Relaxed structures: Pb2In

In Pb2In, every In atom was replaced by Ga, Cd or Sn. Each began in the structure of Pb2In, and the atoms and the lattice relaxed within its symmetry.

Pb2In (I4/mmm), unstable to distortion according to a learned potential, relaxed in PBEsol (VASP):
{"group": "I4/mmm", "cell": {"a": 4.015, "c": 10.657}, "sites": [["In", "2a", 0, 0, 0], ["Pb", "4e", 0, 0, 0.3381]]}

Pb2Cd (I4/mmm), relaxed in PBEsol (VASP):
{"group": "I4/mmm", "cell": {"a": 3.518, "c": 13.232}, "sites": [["Cd", "2a", 0, 0, 0], ["Pb", "4e", 0, 0, 0.3448]]}

Pb2Cd (I4/mmm), held on the lattice of Pb2In, relaxed in PBEsol (VASP):
{"group": "I4/mmm", "cell": {"a": 4.014, "c": 10.657}, "sites": [["Cd", "2a", 0, 0, 0], ["Pb", "4e", 0, 0, 0.3394]]}
